Relaxed structures: Ba2SrCa

In Ba2SrCa, one Ba atom in 16 (next to 8 Ba, 4 Ca and 2 Sr) was replaced by Mg or Cs. All runs used one cell of 32 atoms, in which the atoms and the lattice relaxed.

Ba2SrCa (P4mm), relaxed in PBEsol:
{"group": "P4mm", "cell": {"a": 4.758, "c": 9.172}, "sites": [["Ba", "1a", 0, 0, 0.0026], ["Ba", "1b", 0.5, 0.5, 0.2756], ["Ca", "1b", 0.5, 0.5, 0.7621], ["Sr", "1a", 0, 0, 0.5359]]}

Ba2SrCa (P4mm), relaxed in HSE06:
{"group": "P4mm", "cell": {"a": 5.007, "c": 9.323}, "sites": [["Ba", "1a", 0, 0, 0.9981], ["Ba", "1b", 0.5, 0.5, 0.2801], ["Ca", "1b", 0.5, 0.5, 0.7598], ["Sr", "1a", 0, 0, 0.5382]]}

Mg substituting for Ba (next to 8 Ba, 4 Ca and 2 Sr) in Ba2SrCa (P4mm), 1 in 16, relaxed in r2SCAN:
{"group": "I4mm", "cell": {"a": 13.883, "c": 18.452}, "sites": [["Ba", "2a", 0, 0, 0.5028], ["Ba", "4b", 0, 0.5, 0.0011], ["Ba", "8c", 0.2469, 0.2469, 0.5006], ["Ba", "8d", 0, 0.2337, 0.1296], ["Ba", "8d", 0, 0.2505, 0.6401], ["Ca", "8d", 0, 0.2334, 0.8875], ["Ca", "8d", 0, 0.2476, 0.3803], ["Mg", "2a", 0, 0, 0.9923], ["Sr", "2a", 0, 0, 0.2741], ["Sr", "2a", 0, 0, 0.7689], ["Sr", "4b", 0, 0.5, 0.27], ["Sr", "8c", 0.2496, 0.2496, 0.268]]}

Mg substituting for Ba (next to 8 Ba, 4 Ca and 2 Sr) in Ba2SrCa (P4mm), 1 in 16, relaxed in PBEsol:
{"group": "I4mm", "cell": {"a": 13.319, "c": 18.228}, "sites": [["Ba", "2a", 0, 0, 0.5033], ["Ba", "4b", 0, 0.5, 0.0015], ["Ba", "8c", 0.2476, 0.2476, 0.502], ["Ba", "8d", 0, 0.2363, 0.1291], ["Ba", "8d", 0, 0.2499, 0.6384], ["Ca", "8d", 0, 0.2356, 0.8879], ["Ca", "8d", 0, 0.2474, 0.382], ["Mg", "2a", 0, 0, 0.9942], ["Sr", "2a", 0, 0, 0.2716], ["Sr", "2a", 0, 0, 0.7673], ["Sr", "4b", 0, 0.5, 0.2688], ["Sr", "8c", 0.2492, 0.2492, 0.2676]]}

Mg substituting for Ba (next to 8 Ba, 4 Ca and 2 Sr) in Ba2SrCa (P4mm), 1 in 16, relaxed in HSE06:
{"group": "I4mm", "cell": {"a": 14.016, "c": 18.532}, "sites": [["Ba", "2a", 0, 0, 0.5], ["Ba", "4b", 0, 0.5, 0.0003], ["Ba", "8c", 0.2458, 0.2458, 0.4991], ["Ba", "8d", 0, 0.2332, 0.1301], ["Ba", "8d", 0, 0.2487, 0.6417], ["Ca", "8d", 0, 0.2349, 0.8875], ["Ca", "8d", 0, 0.2482, 0.379], ["Mg", "2a", 0, 0, 0.9967], ["Sr", "2a", 0, 0, 0.2739], ["Sr", "2a", 0, 0, 0.7716], ["Sr", "4b", 0, 0.5, 0.2695], ["Sr", "8c", 0.2495, 0.2495, 0.2683]]}

Cs substituting for Ba (next to 8 Ba, 4 Ca and 2 Sr) in Ba2SrCa (P4mm), 1 in 16, relaxed in r2SCAN:
{"group": "I4mm", "cell": {"a": 14.114, "c": 18.631}, "sites": [["Ba", "2a", 0, 0, 0.5013], ["Ba", "4b", 0, 0.5, 0.0003], ["Ba", "8c", 0.2461, 0.2461, 0.4995], ["Ba", "8d", 0, 0.251, 0.6404], ["Ba", "8d", 0, 0.2524, 0.1405], ["Ca", "8d", 0, 0.2518, 0.3791], ["Ca", "8d", 0, 0.2539, 0.8784], ["Cs", "2a", 0, 0, 0.0029], ["Sr", "2a", 0, 0, 0.2733], ["Sr", "2a", 0, 0, 0.7669], ["Sr", "4b", 0, 0.5, 0.268], ["Sr", "8c", 0.2499, 0.2499, 0.7681]]}

Cs substituting for Ba (next to 8 Ba, 4 Ca and 2 Sr) in Ba2SrCa (P4mm), 1 in 16, relaxed in PBEsol:
{"group": "I4mm", "cell": {"a": 13.494, "c": 18.455}, "sites": [["Ba", "2a", 0, 0, 0.5012], ["Ba", "4b", 0, 0.5, 0.0016], ["Ba", "8c", 0.2465, 0.2465, 0.5008], ["Ba", "8d", 0, 0.2512, 0.6393], ["Ba", "8d", 0, 0.2527, 0.1392], ["Ca", "8d", 0, 0.2522, 0.3798], ["Ca", "8d", 0, 0.2544, 0.8792], ["Cs", "2a", 0, 0, 0.0037], ["Sr", "2a", 0, 0, 0.2715], ["Sr", "2a", 0, 0, 0.7662], ["Sr", "4b", 0, 0.5, 0.2674], ["Sr", "8c", 0.2497, 0.2497, 0.2677]]}

Cs substituting for Ba (next to 8 Ba, 4 Ca and 2 Sr) in Ba2SrCa (P4mm), 1 in 16, relaxed in HSE06:
{"group": "I4mm", "cell": {"a": 14.19, "c": 18.842}, "sites": [["Ba", "2a", 0, 0, 0.4995], ["Ba", "4b", 0, 0.5, 0.4982], ["Ba", "8c", 0.2467, 0.2467, 0.4979], ["Ba", "8d", 0, 0.2512, 0.6419], ["Ba", "8d", 0, 0.2533, 0.1423], ["Ca", "8d", 0, 0.2509, 0.3782], ["Ca", "8d", 0, 0.2529, 0.8773], ["Cs", "2a", 0, 0, 0.0019], ["Sr", "2a", 0, 0, 0.2727], ["Sr", "2a", 0, 0, 0.7679], ["Sr", "4b", 0, 0.5, 0.2697], ["Sr", "8c", 0.2499, 0.2499, 0.7692]]}
